Relaxed structures: InAl3P2As2

One point defect at a time was put into InAl3P2As2: As-on-Al antisite (next to 2 As and 2 P); Al vacancy (next to 4 P); As-on-P antisite. The perfect cell has 32 atoms. Its lattice was held, and the atoms relaxed.

InAl3P2As2 (P-4m2), relaxed in r2SCAN+rVV10:
{"group": "P-4m2", "cell": {"a": 4.003, "c": 11.349}, "sites": [["Al", "1b", 0.5, 0.5, 0], ["Al", "2e", 0, 0, 0.2327], ["As", "2g", 0, 0.5, 0.3553], ["In", "1c", 0.5, 0.5, 0.5], ["P", "2g", 0, 0.5, 0.8838]]}

A neutral As-on-Al antisite (next to 2 As and 2 P) in InAl3P2As2 (P-4m2), 32-atom cell, relaxed in r2SCAN:
32
Lattice="0 8.0255 0 -8.0255 0 0 4.0127 4.0127 11.3785" pbc="T T T"
Al -6.033 1.987 0.018
Al -1.992 1.987 0.018
Al -6.033 6.039 0.018
Al -1.992 6.039 0.018
P -6.029 4.013 1.302
P -1.996 4.013 1.302
P -6.041 8.025 1.357
P -1.985 8.025 1.357
Al -4.013 4.013 2.597
Al 0 4.013 2.639
Al -4.013 8.025 2.638
Al 0 8.025 2.688
As -4.013 2.023 4
As -4.013 6.002 4
As 0 2.02 4.053
As 0 6.006 4.053
In -5.999 2.039 5.665
In -2.027 2.039 5.665
In -5.999 5.987 5.665
In -2.027 5.987 5.665
As -2.006 4.013 7.344
As 2.006 4.013 7.344
As -2.107 8.025 7.261
As 2.107 8.025 7.261
Al -4.013 4.013 8.73
Al 0 4.013 8.734
As 0 8.025 8.742
Al -4.013 8.025 8.767
P 0 5.905 10.138
P -4.013 6.009 10.061
P -4.013 10.042 10.061
P 0 10.146 10.138

A neutral As-on-Al antisite (next to 2 As and 2 P) in InAl3P2As2 (P-4m2), 32-atom cell, relaxed in PBEsol:
32
Lattice="0 8.0171 0 -8.0171 0 0 4.0086 4.0086 11.3368" pbc="T T T"
Al -6.027 1.986 0.017
Al -1.991 1.986 0.017
Al -6.027 6.031 0.017
Al -1.991 6.031 0.017
P -6.024 4.009 1.297
P -1.993 4.009 1.297
P -6.033 8.017 1.348
P -1.984 8.017 1.348
Al -4.009 4.009 2.584
Al 0 4.009 2.629
Al -4.009 8.017 2.622
Al 0 8.017 2.676
As -4.009 2.02 3.987
As 0 2.018 4.043
As -4.009 5.997 3.987
As 0 5.999 4.043
In -5.991 2.035 5.645
In -2.026 2.035 5.645
In -5.991 5.983 5.645
In -2.026 5.983 5.645
As -2.101 8.017 7.239
As 2.101 8.017 7.239
As -2.004 4.009 7.314
As 2.004 4.009 7.314
Al -4.009 4.009 8.7
Al 0 4.009 8.704
Al -4.009 8.017 8.743
As 0 8.017 8.712
P -4.009 6.002 10.027
P -4.009 10.032 10.027
P 0 5.911 10.094
P 0 10.123 10.094

A neutral As-on-Al antisite (next to 2 As and 2 P) in InAl3P2As2 (P-4m2), 32-atom cell, relaxed in r2SCAN+rVV10:
32
Lattice="0 8.0062 0 -8.0062 0 0 4.0031 4.0031 11.3486" pbc="T T T"
Al -6.019 1.982 0.017
Al -1.987 1.982 0.017
Al -6.019 6.024 0.017
Al -1.987 6.024 0.017
P -6.015 4.003 1.299
P -1.991 4.003 1.299
P -6.027 8.006 1.354
P -1.979 8.006 1.354
Al -4.003 4.003 2.591
Al 0 4.003 2.634
Al -4.003 8.006 2.632
Al 0 8.006 2.684
As -4.003 2.018 3.99
As 0 2.016 4.045
As -4.003 5.988 3.99
As 0 5.991 4.045
In -5.984 2.033 5.65
In -2.022 2.033 5.65
In -5.984 5.973 5.65
In -2.022 5.973 5.65
As -2.101 8.006 7.242
As 2.101 8.006 7.242
As -2.002 4.003 7.323
As 2.002 4.003 7.323
Al -4.003 4.003 8.706
Al 0 4.003 8.707
Al -4.003 8.006 8.745
As 0 8.006 8.718
P -4.003 5.994 10.034
P -4.003 10.018 10.034
P 0 5.892 10.108
P 0 10.12 10.108

A neutral Al vacancy (next to 4 P) in InAl3P2As2 (P-4m2), 32-atom cell, spin-polarized, relaxed in r2SCAN:
{"group": "I-4m2", "cell": {"a": 8.025, "c": 22.757}, "sites": [["Al", "2b", 0, 0, 0.5], ["Al", "4f", 0, 0.5, 0.5025], ["Al", "16j", 0.2475, 0.2503, 0.1147], ["As", "8i", 0, 0.2496, 0.3221], ["As", "8i", 0, 0.2502, 0.8232], ["In", "2c", 0, 0.5, 0.25], ["In", "2d", 0, 0.5, 0.75], ["In", "4e", 0, 0, 0.2491], ["P", "8i", 0, 0.2479, 0.5588], ["P", "8i", 0, 0.2619, 0.0575]]}

A neutral Al vacancy (next to 4 P) in InAl3P2As2 (P-4m2), 32-atom cell, spin-polarized, relaxed in PBEsol:
{"group": "I-4m2", "cell": {"a": 8.017, "c": 22.674}, "sites": [["Al", "2c", 0, 0.5, 0.25], ["Al", "4e", 0, 0, 0.2503], ["Al", "16j", 0.2445, 0.2523, 0.863], ["As", "8i", 0, 0.2476, 0.0739], ["As", "8i", 0, 0.2513, 0.5726], ["In", "2a", 0, 0, 0], ["In", "2b", 0, 0, 0.5], ["In", "4f", 0, 0.5, 0.0012], ["P", "8i", 0, 0.2506, 0.3084], ["P", "8i", 0, 0.2523, 0.8034]]}

A neutral Al vacancy (next to 4 P) in InAl3P2As2 (P-4m2), 32-atom cell, spin-polarized, relaxed in r2SCAN+rVV10:
{"group": "I-4m2", "cell": {"a": 8.006, "c": 22.697}, "sites": [["Al", "2b", 0, 0, 0.5], ["Al", "4f", 0, 0.5, 0.5018], ["Al", "16j", 0.2465, 0.2491, 0.1142], ["As", "8i", 0, 0.2496, 0.8229], ["As", "8i", 0, 0.2508, 0.3228], ["In", "2c", 0, 0.5, 0.25], ["In", "2d", 0, 0.5, 0.75], ["In", "4e", 0, 0, 0.25], ["P", "8i", 0, 0.2484, 0.5587], ["P", "8i", 0, 0.2564, 0.0561]]}

A neutral As-on-P antisite in InAl3P2As2 (P-4m2), 32-atom cell, relaxed in r2SCAN:
32
Lattice="0 8.0255 0 -8.0255 0 0 4.0127 4.0127 11.3785" pbc="T T T"
Al -2.006 2.012 0
Al -2.006 6.014 0
P -6.019 4.013 1.323
P -2.006 4.013 1.322
As -6.019 8.025 1.324
P -2.006 8.025 1.317
Al -4.009 4.013 2.645
Al -0.004 4.013 2.645
Al -3.968 8.025 2.682
Al -0.045 8.025 2.682
As -4.001 2.017 4.053
As -0.012 2.017 4.053
As -4.001 6.008 4.053
As -0.012 6.008 4.053
In -6.019 2.012 5.681
In -2.006 2.019 5.71
In -6.019 6.014 5.681
In -2.006 6.006 5.71
As 2.006 4.013 7.335
As -2.006 8.025 7.338
As 2.006 8.025 7.313
As -2.006 4.013 7.363
Al -4.019 4.013 8.738
Al 0.007 4.013 8.738
Al -4.024 8.025 8.714
Al 0.011 8.025 8.714
P -4.023 6.029 10.045
P 0.01 6.029 10.045
P -4.023 10.022 10.045
P 0.01 10.022 10.045
Al -2.006 6.06 11.343
Al -2.006 9.991 11.343

A neutral As-on-P antisite in InAl3P2As2 (P-4m2), 32-atom cell, relaxed in PBEsol:
32
Lattice="0 8.0171 0 -8.0171 0 0 4.0086 4.0086 11.3368" pbc="T T T"
Al -2.004 2.01 0
Al -2.004 6.007 0
P -6.013 4.009 1.318
P -2.004 4.009 1.316
As -6.013 8.017 1.319
P -2.004 8.017 1.309
Al -4.004 4.009 2.632
Al -0.004 4.009 2.632
Al -3.961 8.017 2.672
Al -0.048 8.017 2.672
As -3.995 2.016 4.042
As -0.013 2.016 4.042
As -3.995 6.001 4.042
As -0.013 6.001 4.042
In -6.013 2.01 5.659
In -2.004 2.019 5.691
In -6.013 6.007 5.659
In -2.004 5.998 5.691
As -2.004 4.009 7.337
As 2.004 4.009 7.305
As -2.004 8.017 7.309
As 2.004 8.017 7.28
Al -4.016 4.009 8.71
Al 0.008 4.009 8.71
Al -4.021 8.017 8.683
Al 0.013 8.017 8.683
P -4.02 6.023 10.009
P 0.011 6.023 10.009
P -4.02 10.011 10.009
P 0.011 10.011 10.009
Al -2.004 6.056 11.299
Al -2.004 9.978 11.299

A neutral As-on-P antisite in InAl3P2As2 (P-4m2), 32-atom cell, relaxed in r2SCAN+rVV10:
32
Lattice="0 8.0062 0 -8.0062 0 0 4.0031 4.0031 11.3486" pbc="T T T"
Al -2.002 2.007 0
Al -2.002 5.999 0
P -6.005 4.003 1.321
P -2.002 4.003 1.319
As -6.005 8.006 1.322
P -2.002 8.006 1.314
Al -3.999 4.003 2.639
Al -0.004 4.003 2.639
Al -3.958 8.006 2.677
Al -0.045 8.006 2.677
As -3.991 2.012 4.044
As -0.012 2.012 4.044
As -3.991 5.994 4.044
As -0.012 5.994 4.044
In -6.005 2.007 5.666
In -2.002 2.015 5.695
In -6.005 5.999 5.666
In -2.002 5.991 5.695
As -2.002 4.003 7.343
As 2.002 4.003 7.314
As -2.002 8.006 7.317
As 2.002 8.006 7.292
Al -4.01 4.003 8.714
Al 0.007 4.003 8.714
Al -4.015 8.006 8.69
Al 0.012 8.006 8.69
P -4.013 6.015 10.018
P 0.01 6.015 10.018
P -4.013 9.998 10.018
P 0.01 9.998 10.018
Al -2.002 6.046 11.314
Al -2.002 9.967 11.314
